Relaxed structures: CeNiAs

One point defect at a time was put into CeNiAs: Ce vacancy; As interstitial; O interstitial. The perfect cell has 24 atoms. Its lattice was held, and the atoms relaxed.

A neutral Ce vacancy in CeNiAs (P-6m2), 24-atom cell, spin-polarized, relaxed in PBEsol (our DFT code):
{"group": "P-6m2", "cell": {"a": 8.115, "c": 7.764}, "sites": [["As", "2h", "1/3", "2/3", 0.2446], ["As", "6n", 0.3303, 0.1652, 0.2522], ["Ce", "1b", 0, 0, 0.5], ["Ce", "3j", 0.5022, 0.0044, 0], ["Ce", "3k", 0.0028, 0.5014, 0.5], ["Ni", "2i", "2/3", "1/3", 0.2568], ["Ni", "6n", 0.1676, 0.3352, 0.2479]]}

A neutral Ce vacancy in CeNiAs (P-6m2), 24-atom cell, spin-polarized, relaxed in r2SCAN (VASP) (doubtful):
{"group": "P-6m2", "cell": {"a": 8.186, "c": 8.031}, "sites": [["As", "2h", "1/3", "2/3", 0.2449], ["As", "6n", 0.3311, 0.1655, 0.2524], ["Ce", "1b", 0, 0, 0.5], ["Ce", "3j", 0.5021, 0.0043, 0], ["Ce", "3k", 0.002, 0.501, 0.5], ["Ni", "2i", "2/3", "1/3", 0.2582], ["Ni", "6n", 0.1675, 0.335, 0.2531]]}
